Relaxed structures: VMn2

In VMn2, every V atom was replaced by Ti, Zr or Ta. Each began in the structure of VMn2, and the atoms and the lattice relaxed within its symmetry.

VMn2 (I4/mmm), relaxed in WC (GPAW):
{"group": "I4/mmm", "cell": {"a": 2.825, "c": 8.461}, "sites": [["Mn", "4e", 0, 0, 0.3353], ["V", "2a", 0, 0, 0]]}

VMn2 (I4/mmm), relaxed in SCAN (VASP):
{"group": "I4/mmm", "cell": {"a": 2.814, "c": 8.459}, "sites": [["Mn", "4e", 0, 0, 0.3345], ["V", "2a", 0, 0, 0]]}

VMn2 (I4/mmm), relaxed in MS-B86bl (VASP):
{"group": "I4/mmm", "cell": {"a": 2.822, "c": 8.503}, "sites": [["Mn", "4e", 0, 0, 0.333], ["V", "2a", 0, 0, 0]]}

VMn2 (I4/mmm), relaxed in HSE12+SOC (our DFT code):
{"group": "I4/mmm", "cell": {"a": 2.823, "c": 8.464}, "sites": [["Mn", "4e", 0, 0, 0.332], ["V", "2a", 0, 0, 0]]}

VMn2 (I4/mmm), relaxed in vdW-DF-cx (SIESTA):
{"group": "I4/mmm", "cell": {"a": 2.823, "c": 8.46}, "sites": [["Mn", "4e", 0, 0, 0.3355], ["V", "2a", 0, 0, 0]]}

TiMn2 (I4/mmm), relaxed in r2SCAN (our DFT code):
{"group": "I4/mmm", "cell": {"a": 2.886, "c": 8.744}, "sites": [["Mn", "4e", 0, 0, 0.3246], ["Ti", "2a", 0, 0, 0]]}

TiMn2 (I4/mmm), relaxed in PBEsol (our DFT code):
{"group": "I4/mmm", "cell": {"a": 2.867, "c": 8.671}, "sites": [["Mn", "4e", 0, 0, 0.3266], ["Ti", "2a", 0, 0, 0]]}

TiMn2 (I4/mmm), relaxed in WC (GPAW):
{"group": "I4/mmm", "cell": {"a": 2.876, "c": 8.708}, "sites": [["Mn", "4e", 0, 0, 0.3267], ["Ti", "2a", 0, 0, 0]]}

TiMn2 (I4/mmm), relaxed in SCAN (VASP):
{"group": "I4/mmm", "cell": {"a": 2.877, "c": 8.715}, "sites": [["Mn", "4e", 0, 0, 0.3238], ["Ti", "2a", 0, 0, 0]]}

TiMn2 (I4/mmm), relaxed in MS-B86bl (VASP):
{"group": "I4/mmm", "cell": {"a": 2.884, "c": 8.777}, "sites": [["Mn", "4e", 0, 0, 0.324], ["Ti", "2a", 0, 0, 0]]}

TiMn2 (I4/mmm), relaxed in HSE06 (our DFT code):
{"group": "I4/mmm", "cell": {"a": 2.883, "c": 8.731}, "sites": [["Mn", "4e", 0, 0, 0.3213], ["Ti", "2a", 0, 0, 0]]}

ZrMn2 (I4/mmm), relaxed in r2SCAN (our DFT code):
{"group": "I4/mmm", "cell": {"a": 2.836, "c": 10.593}, "sites": [["Mn", "4e", 0, 0, 0.3009], ["Zr", "2a", 0, 0, 0]]}

ZrMn2 (I4/mmm), relaxed in PBEsol (our DFT code):
{"group": "I4/mmm", "cell": {"a": 2.812, "c": 10.542}, "sites": [["Mn", "4e", 0, 0, 0.3018], ["Zr", "2a", 0, 0, 0]]}

ZrMn2 (I4/mmm), relaxed in WC (GPAW):
{"group": "I4/mmm", "cell": {"a": 2.823, "c": 10.538}, "sites": [["Mn", "4e", 0, 0, 0.3024], ["Zr", "2a", 0, 0, 0]]}

ZrMn2 (I4/mmm), relaxed in SCAN (VASP):
{"group": "I4/mmm", "cell": {"a": 2.827, "c": 10.534}, "sites": [["Mn", "4e", 0, 0, 0.3002], ["Zr", "2a", 0, 0, 0]]}

ZrMn2 (I4/mmm), relaxed in MS-B86bl (VASP):
{"group": "I4/mmm", "cell": {"a": 2.846, "c": 10.502}, "sites": [["Mn", "4e", 0, 0, 0.3012], ["Zr", "2a", 0, 0, 0]]}

ZrMn2 (I4/mmm), relaxed in HSE06 (our DFT code):
{"group": "I4/mmm", "cell": {"a": 2.841, "c": 10.409}, "sites": [["Mn", "4e", 0, 0, 0.3006], ["Zr", "2a", 0, 0, 0]]}

TaMn2 (I4/mmm), relaxed in r2SCAN (our DFT code):
{"group": "I4/mmm", "cell": {"a": 2.982, "c": 8.821}, "sites": [["Mn", "4e", 0, 0, 0.3291], ["Ta", "2a", 0, 0, 0]]}

TaMn2 (I4/mmm), relaxed in PBEsol (our DFT code):
{"group": "I4/mmm", "cell": {"a": 2.973, "c": 8.729}, "sites": [["Mn", "4e", 0, 0, 0.3303], ["Ta", "2a", 0, 0, 0]]}

TaMn2 (I4/mmm), relaxed in WC (GPAW):
{"group": "I4/mmm", "cell": {"a": 2.983, "c": 8.769}, "sites": [["Mn", "4e", 0, 0, 0.3294], ["Ta", "2a", 0, 0, 0]]}

TaMn2 (I4/mmm), relaxed in SCAN (VASP):
{"group": "I4/mmm", "cell": {"a": 2.964, "c": 8.795}, "sites": [["Mn", "4e", 0, 0, 0.3294], ["Ta", "2a", 0, 0, 0]]}

TaMn2 (I4/mmm), relaxed in MS-B86bl (VASP):
{"group": "I4/mmm", "cell": {"a": 2.983, "c": 8.826}, "sites": [["Mn", "4e", 0, 0, 0.3275], ["Ta", "2a", 0, 0, 0]]}

TaMn2 (I4/mmm), relaxed in HSE12+SOC (our DFT code):
{"group": "I4/mmm", "cell": {"a": 2.994, "c": 8.873}, "sites": [["Mn", "4e", 0, 0, 0.3266], ["Ta", "2a", 0, 0, 0]]}

TaMn2 (I4/mmm), relaxed in HSE06 (our DFT code):
{"group": "I4/mmm", "cell": {"a": 2.988, "c": 8.855}, "sites": [["Mn", "4e", 0, 0, 0.327], ["Ta", "2a", 0, 0, 0]]}

TaMn2 (I4/mmm), relaxed in vdW-DF-cx (SIESTA):
{"group": "I4/mmm", "cell": {"a": 2.986, "c": 8.779}, "sites": [["Mn", "4e", 0, 0, 0.33], ["Ta", "2a", 0, 0, 0]]}

ZrMn2 (I4/mmm), held on the lattice of VMn2, relaxed in r2SCAN (our DFT code):
{"group": "I4/mmm", "cell": {"a": 2.824, "c": 8.484}, "sites": [["Mn", "4e", 0, 0, 0.3197], ["Zr", "2a", 0, 0, 0]]}

ZrMn2 (I4/mmm), held on the lattice of VMn2, relaxed in PBEsol (our DFT code):
{"group": "I4/mmm", "cell": {"a": 2.811, "c": 8.426}, "sites": [["Mn", "4e", 0, 0, 0.3207], ["Zr", "2a", 0, 0, 0]]}

ZrMn2 (I4/mmm), held on the lattice of VMn2, relaxed in WC (GPAW):
{"group": "I4/mmm", "cell": {"a": 2.825, "c": 8.461}, "sites": [["Mn", "4e", 0, 0, 0.3206], ["Zr", "2a", 0, 0, 0]]}

ZrMn2 (I4/mmm), held on the lattice of VMn2, relaxed in SCAN (VASP):
{"group": "I4/mmm", "cell": {"a": 2.814, "c": 8.459}, "sites": [["Mn", "4e", 0, 0, 0.3188], ["Zr", "2a", 0, 0, 0]]}

ZrMn2 (I4/mmm), held on the lattice of VMn2, relaxed in MS-B86bl (VASP):
{"group": "I4/mmm", "cell": {"a": 2.822, "c": 8.504}, "sites": [["Mn", "4e", 0, 0, 0.3203], ["Zr", "2a", 0, 0, 0]]}

ZrMn2 (I4/mmm), held on the lattice of VMn2, relaxed in HSE06 (our DFT code):
{"group": "I4/mmm", "cell": {"a": 2.814, "c": 8.465}, "sites": [["Mn", "4e", 0, 0, 0.3176], ["Zr", "2a", 0, 0, 0]]}
